Relaxed structures: HfTi2V6Mn3

Biaxial strain was applied to HfTi2V6Mn3 in the (001) plane. Positive strain is tensile. Indices refer to the conventional cell of the ordered crystal (Immm). The atoms and the rest of the lattice relaxed, so that the only stress is the imposed one.

HfTi2V6Mn3 (Immm), relaxed in HISS:
{"group": "Immm", "cell": {"a": 4.049, "b": 8.914, "c": 8.951}, "sites": [["Hf", "2a", 0, 0, 0], ["Mn", "2d", 0, 0.5, 0], ["Mn", "4j", 0, 0.5, 0.3255], ["Ti", "4i", 0, 0, 0.337], ["V", "4h", 0, 0.2628, 0.5], ["V", "8l", 0, 0.2732, 0.1685]]}

HfTi2V6Mn3 (Immm), -1.2% biaxial strain in the (001) plane, relaxed in r2SCAN:
{"group": "Immm", "cell": {"a": 4.156, "b": 8.606, "c": 8.995}, "sites": [["Hf", "2a", 0, 0, 0], ["Mn", "2d", 0, 0.5, 0], ["Mn", "4j", 0, 0.5, 0.3269], ["Ti", "4i", 0, 0, 0.3362], ["V", "4h", 0, 0.2628, 0.5], ["V", "8l", 0, 0.271, 0.1685]]}

HfTi2V6Mn3 (Immm), -1.2% biaxial strain in the (001) plane, relaxed in PBEsol:
{"group": "Immm", "cell": {"a": 4.121, "b": 8.526, "c": 8.932}, "sites": [["Hf", "2a", 0, 0, 0], ["Mn", "2d", 0, 0.5, 0], ["Mn", "4j", 0, 0.5, 0.3264], ["Ti", "4i", 0, 0, 0.3363], ["V", "4h", 0, 0.261, 0.5], ["V", "8l", 0, 0.2691, 0.1684]]}

HfTi2V6Mn3 (Immm), -1.2% biaxial strain in the (001) plane, relaxed in HSE06:
{"group": "Immm", "cell": {"a": 4.037, "b": 8.768, "c": 8.995}, "sites": [["Hf", "2a", 0, 0, 0], ["Mn", "2d", 0, 0.5, 0], ["Mn", "4j", 0, 0.5, 0.3255], ["Ti", "4i", 0, 0, 0.3368], ["V", "4h", 0, 0.2629, 0.5], ["V", "8l", 0, 0.2718, 0.1684]]}

HfTi2V6Mn3 (Immm), -1.2% biaxial strain in the (001) plane, relaxed in HISS:
{"group": "Immm", "cell": {"a": 4.0, "b": 8.808, "c": 9.013}, "sites": [["Hf", "2a", 0, 0, 0], ["Mn", "2d", 0, 0.5, 0], ["Mn", "4j", 0, 0.5, 0.325], ["Ti", "4i", 0, 0, 0.3369], ["V", "4h", 0, 0.2629, 0.5], ["V", "8l", 0, 0.2727, 0.1685]]}

HfTi2V6Mn3 (Immm), -2.4% biaxial strain in the (001) plane, relaxed in r2SCAN:
{"group": "Immm", "cell": {"a": 4.106, "b": 8.501, "c": 9.086}, "sites": [["Hf", "2a", 0, 0, 0], ["Mn", "2d", 0, 0.5, 0], ["Mn", "4j", 0, 0.5, 0.3263], ["Ti", "4i", 0, 0, 0.3361], ["V", "4h", 0, 0.2624, 0.5], ["V", "8l", 0, 0.2703, 0.1684]]}

HfTi2V6Mn3 (Immm), -2.4% biaxial strain in the (001) plane, relaxed in PBEsol:
{"group": "Immm", "cell": {"a": 4.071, "b": 8.423, "c": 9.028}, "sites": [["Hf", "2a", 0, 0, 0], ["Mn", "2d", 0, 0.5, 0], ["Mn", "4j", 0, 0.5, 0.3256], ["Ti", "4i", 0, 0, 0.3363], ["V", "4h", 0, 0.2607, 0.5], ["V", "8l", 0, 0.2683, 0.1684]]}

HfTi2V6Mn3 (Immm), -2.4% biaxial strain in the (001) plane, relaxed in HSE06:
{"group": "Immm", "cell": {"a": 3.988, "b": 8.661, "c": 9.073}, "sites": [["Hf", "2a", 0, 0, 0], ["Mn", "2d", 0, 0.5, 0], ["Mn", "4j", 0, 0.5, 0.325], ["Ti", "4i", 0, 0, 0.3366], ["V", "4h", 0, 0.2627, 0.5], ["V", "8l", 0, 0.2714, 0.1683]]}

HfTi2V6Mn3 (Immm), -2.4% biaxial strain in the (001) plane, relaxed in HISS:
{"group": "Immm", "cell": {"a": 3.952, "b": 8.701, "c": 9.083}, "sites": [["Hf", "2a", 0, 0, 0], ["Mn", "2d", 0, 0.5, 0], ["Mn", "4j", 0, 0.5, 0.3245], ["Ti", "4i", 0, 0, 0.3369], ["V", "4h", 0, 0.263, 0.5], ["V", "8l", 0, 0.2723, 0.1684]]}

HfTi2V6Mn3 (Immm), -3.6% biaxial strain in the (001) plane, relaxed in r2SCAN:
{"group": "Immm", "cell": {"a": 4.055, "b": 8.397, "c": 9.192}, "sites": [["Hf", "2a", 0, 0, 0], ["Mn", "2d", 0, 0.5, 0], ["Mn", "4j", 0, 0.5, 0.3255], ["Ti", "4i", 0, 0, 0.336], ["V", "4h", 0, 0.2619, 0.5], ["V", "8l", 0, 0.2697, 0.1684]]}

HfTi2V6Mn3 (Immm), -3.6% biaxial strain in the (001) plane, relaxed in PBEsol:
{"group": "Immm", "cell": {"a": 4.021, "b": 8.319, "c": 9.135}, "sites": [["Hf", "2a", 0, 0, 0], ["Mn", "2d", 0, 0.5, 0], ["Mn", "4j", 0, 0.5, 0.3247], ["Ti", "4i", 0, 0, 0.3364], ["V", "4h", 0, 0.2604, 0.5], ["V", "8l", 0, 0.2677, 0.1684]]}

HfTi2V6Mn3 (Immm), -3.6% biaxial strain in the (001) plane, relaxed in HSE06:
{"group": "Immm", "cell": {"a": 3.939, "b": 8.555, "c": 9.158}, "sites": [["Hf", "2a", 0, 0, 0], ["Mn", "2d", 0, 0.5, 0], ["Mn", "4j", 0, 0.5, 0.3243], ["Ti", "4i", 0, 0, 0.3366], ["V", "4h", 0, 0.2625, 0.5], ["V", "8l", 0, 0.2709, 0.1682]]}

HfTi2V6Mn3 (Immm), -3.6% biaxial strain in the (001) plane, relaxed in HISS:
{"group": "Immm", "cell": {"a": 3.903, "b": 8.594, "c": 9.16}, "sites": [["Hf", "2a", 0, 0, 0], ["Mn", "2d", 0, 0.5, 0], ["Mn", "4j", 0, 0.5, 0.3241], ["Ti", "4i", 0, 0, 0.3367], ["V", "4h", 0, 0.2629, 0.5], ["V", "8l", 0, 0.272, 0.1683]]}

HfTi2V6Mn3 (Immm), -3.6% biaxial strain in the (001) plane, other dimensions held, relaxed in r2SCAN:
{"group": "Immm", "cell": {"a": 4.055, "b": 8.397, "c": 8.912}, "sites": [["Hf", "2a", 0, 0, 0], ["Mn", "2d", 0, 0.5, 0], ["Mn", "4j", 0, 0.5, 0.3266], ["Ti", "4i", 0, 0, 0.3363], ["V", "4h", 0, 0.2618, 0.5], ["V", "8l", 0, 0.2691, 0.1684]]}

HfTi2V6Mn3 (Immm), -3.6% biaxial strain in the (001) plane, other dimensions held, relaxed in PBEsol:
{"group": "Immm", "cell": {"a": 4.021, "b": 8.319, "c": 8.847}, "sites": [["Hf", "2a", 0, 0, 0], ["Mn", "2d", 0, 0.5, 0], ["Mn", "4j", 0, 0.5, 0.3261], ["Ti", "4i", 0, 0, 0.3364], ["V", "4h", 0, 0.2602, 0.5], ["V", "8l", 0, 0.2672, 0.1684]]}

HfTi2V6Mn3 (Immm), -3.6% biaxial strain in the (001) plane, other dimensions held, relaxed in HSE06:
{"group": "Immm", "cell": {"a": 3.939, "b": 8.555, "c": 8.926}, "sites": [["Hf", "2a", 0, 0, 0], ["Mn", "2d", 0, 0.5, 0], ["Mn", "4j", 0, 0.5, 0.3253], ["Ti", "4i", 0, 0, 0.3366], ["V", "4h", 0, 0.2623, 0.5], ["V", "8l", 0, 0.2703, 0.1683]]}

HfTi2V6Mn3 (Immm), -3.6% biaxial strain in the (001) plane, other dimensions held, relaxed in HISS:
{"group": "Immm", "cell": {"a": 3.903, "b": 8.594, "c": 8.949}, "sites": [["Hf", "2a", 0, 0, 0], ["Mn", "2d", 0, 0.5, 0], ["Mn", "4j", 0, 0.5, 0.3249], ["Ti", "4i", 0, 0, 0.3368], ["V", "4h", 0, 0.2629, 0.5], ["V", "8l", 0, 0.2715, 0.1683]]}
